Crystal record: Y4ZrCo25 (Cmmm)

The starting structure is that of Y4ZrNi25 (Cmmm), with Ni replaced by Co.

Method
VASP relaxed the atoms and the lattice in PBE, with PBE PAW potentials (Co, Y_sv, Zr_sv), a 520 eV cutoff, Gaussian smearing of 0.1 eV and 7×5×5 k-points along the computed cell's own vectors. The spins are collinear and spin–orbit coupling is left out, so no moment has an orbital part. An atom's moment is the part within a sphere round it, so the atoms' moments needn't add up to the cell's. In a test, such moments on V to Ni lay typically 0.2 to 0.4 μB from measured ordered moments.

Computing times, on virtual CPUs of a shared Intel Xeon server
Method | k-points | Work | Runs | Total CPU time
PBE (VASP) | 7×5×5 | 1 cell of 30 atoms, relaxed | 2 | 10 h
A total includes any relaxation, mostly from another method's geometry, and further runs for band edges, spin states, other properties or references, whose cells and meshes can differ.

The PBE formation energy is against the pure elements, each relaxed by the same method, and has no fitted corrections. In a test on known compounds, such values lay typically 0.05 eV per atom from measured enthalpies, and over 0.18 in one case of ten. It doesn't show whether the crystal is stable against other compounds.

Results
Net spin moment of the 30-atom cell: PBE gives 35.00 μB
Formation energy: PBE gives −0.113 eV/atom
Volume: PBE gives 13.61 Å³ per atom

In PBE the state given has antiparallel spins that don't cancel, and no gap or one of under 0.1 eV. Its spins started with sizes of 2.5 μB on Co. The crystal was relaxed from a start with parallel spins. No other order was tried, so the true one is left open. The relaxation kept the symmetry of the atoms and their starting spins. Any distortions of under 0.02 Å were then averaged out.

Structure
The crystal is orthorhombic, Cmmm (No. 65), with a = 4.879 Å, b = 42.383 Å, c = 3.949 Å. These and the sites are of the conventional cell, and the computed one has 30 atoms.

Element | Site | Position | Spin moment in PBE (μB)
Co | 4i | 0, 0.4366, 0 | 1.41
Co | 4i | 0, 0.1653, 0 | 1.52
Co | 4i | 0, 0.2335, 0 | 1.51
Co | 4i | 0, 0.3667, 0 | 1.51
Co | 4i | 0, 0.0310, 0 | 1.42
Co | 2d | 0, 0, 1/2 | 1.54
Co | 4j | 0, 0.4014, 1/2 | 1.53
Co | 4j | 0, 0.1995, 1/2 | 1.54
Co | 8q | 0.2533, 0.0482, 1/2 | 1.51
Co | 8q | 0.2495, 0.1490, 1/2 | 1.56
Co | 4f | 1/4, 1/4, 1/2 | 1.55
Y | 4i | 0, 0.0983, 0 | −0.31
Y | 4i | 0, 0.3004, 0 | −0.32
Zr | 2b | 0, 1/2, 0 | −0.38